Relaxed structures: Hf3TaS7Se

One point defect at a time was put into Hf3TaS7Se: S vacancy (site 4 of 7); Hf vacancy (site 3 of 3). The perfect cell has 36 atoms. Its lattice was held, and the atoms relaxed.

Hf3TaS7Se (P3m1), relaxed in r2SCAN+D3(BJ):
{"group": "P3m1", "cell": {"a": 3.58, "c": 23.692}, "sites": [["Hf", "1a", 0, 0, 0.2449], ["Hf", "1a", 0, 0, 0.5046], ["Hf", "1a", 0, 0, 0.9968], ["S", "1b", "1/3", "2/3", 0.1844], ["S", "1b", "1/3", "2/3", 0.4431], ["S", "1b", "1/3", "2/3", 0.6906], ["S", "1b", "1/3", "2/3", 0.9352], ["S", "1c", "2/3", "1/3", 0.0583], ["S", "1c", "2/3", "1/3", 0.5662], ["S", "1c", "2/3", "1/3", 0.8107], ["Se", "1c", "2/3", "1/3", 0.3145], ["Ta", "1a", 0, 0, 0.7507]]}

Hf3TaS7Se (P3m1), relaxed in rVV10:
{"group": "P3m1", "cell": {"a": 3.621, "c": 23.637}, "sites": [["Hf", "1a", 0, 0, 0.0032], ["Hf", "1a", 0, 0, 0.4953], ["Hf", "1a", 0, 0, 0.7554], ["S", "1b", "1/3", "2/3", 0.0657], ["S", "1b", "1/3", "2/3", 0.3104], ["S", "1b", "1/3", "2/3", 0.5578], ["S", "1b", "1/3", "2/3", 0.8168], ["S", "1c", "2/3", "1/3", 0.1882], ["S", "1c", "2/3", "1/3", 0.4328], ["S", "1c", "2/3", "1/3", 0.9408], ["Se", "1c", "2/3", "1/3", 0.6842], ["Ta", "1a", 0, 0, 0.2493]]}

A neutral S vacancy (site 4 of 7) in Hf3TaS7Se (P3m1), 36-atom cell, relaxed in r2SCAN+D3(BJ):
{"group": "P31m", "cell": {"a": 6.2, "c": 23.692}, "sites": [["Hf", "3c", 0, 0.6666, 0.0037], ["Hf", "3c", 0, 0.6667, 0.4949], ["Hf", "3c", 0, 0.6667, 0.7551], ["S", "1a", 0, 0, 0.0652], ["S", "1a", 0, 0, 0.5564], ["S", "1a", 0, 0, 0.8157], ["S", "2b", "1/3", "2/3", 0.0659], ["S", "2b", "1/3", "2/3", 0.3113], ["S", "2b", "1/3", "2/3", 0.5564], ["S", "2b", "1/3", "2/3", 0.8157], ["S", "3c", 0, 0.292, 0.1916], ["S", "3c", 0, 0.3328, 0.4331], ["S", "3c", 0, 0.3336, 0.9423], ["Se", "3c", 0, 0.3333, 0.6855], ["Ta", "3c", 0, 0.5985, 0.245]]}

A neutral S vacancy (site 4 of 7) in Hf3TaS7Se (P3m1), 36-atom cell, relaxed in rVV10:
{"group": "P31m", "cell": {"a": 6.272, "c": 23.637}, "sites": [["Hf", "3c", 0, 0.3333, 0.2445], ["Hf", "3c", 0, 0.3333, 0.5052], ["Hf", "3c", 0, 0.3335, 0.9964], ["S", "1a", 0, 0, 0.1832], ["S", "1a", 0, 0, 0.4428], ["S", "1a", 0, 0, 0.934], ["S", "2b", "1/3", "2/3", 0.1832], ["S", "2b", "1/3", "2/3", 0.4429], ["S", "2b", "1/3", "2/3", 0.687], ["S", "2b", "1/3", "2/3", 0.9333], ["S", "3c", 0, 0.6664, 0.0587], ["S", "3c", 0, 0.6675, 0.568], ["S", "3c", 0, 0.7083, 0.8091], ["Se", "3c", 0, 0.6667, 0.3158], ["Ta", "3c", 0, 0.4016, 0.7548]]}

A neutral Hf vacancy (site 3 of 3) in Hf3TaS7Se (P3m1), 36-atom cell, relaxed in r2SCAN+D3(BJ):
{"group": "P31m", "cell": {"a": 6.2, "c": 23.692}, "sites": [["Hf", "1a", 0, 0, 0.007], ["Hf", "1a", 0, 0, 0.486], ["Hf", "2b", "1/3", "2/3", 0.0073], ["Hf", "2b", "1/3", "2/3", 0.4865], ["Hf", "2b", "1/3", "2/3", 0.7768], ["S", "3c", 0, 0.3242, 0.8255], ["S", "3c", 0, 0.3322, 0.5473], ["S", "3c", 0, 0.333, 0.0694], ["S", "3c", 0, 0.3333, 0.3061], ["S", "3c", 0, 0.6659, 0.4246], ["S", "3c", 0, 0.6662, 0.9467], ["S", "3c", 0, 0.6666, 0.1866], ["Se", "3c", 0, 0.5323, 0.6843], ["Ta", "1a", 0, 0, 0.2463], ["Ta", "2b", "1/3", "2/3", 0.2463]]}

A neutral Hf vacancy (site 3 of 3) in Hf3TaS7Se (P3m1), 36-atom cell, relaxed in rVV10:
{"group": "P31m", "cell": {"a": 6.272, "c": 23.637}, "sites": [["Hf", "1a", 0, 0, 0.5137], ["Hf", "1a", 0, 0, 0.9931], ["Hf", "2b", "1/3", "2/3", 0.2228], ["Hf", "2b", "1/3", "2/3", 0.5134], ["Hf", "2b", "1/3", "2/3", 0.9927], ["S", "3c", 0, 0.3334, 0.8142], ["S", "3c", 0, 0.3338, 0.0542], ["S", "3c", 0, 0.3339, 0.5762], ["S", "3c", 0, 0.6667, 0.6927], ["S", "3c", 0, 0.667, 0.9298], ["S", "3c", 0, 0.6677, 0.4518], ["S", "3c", 0, 0.6777, 0.174], ["Se", "3c", 0, 0.4675, 0.3173], ["Ta", "1a", 0, 0, 0.7535], ["Ta", "2b", "1/3", "2/3", 0.7535]]}
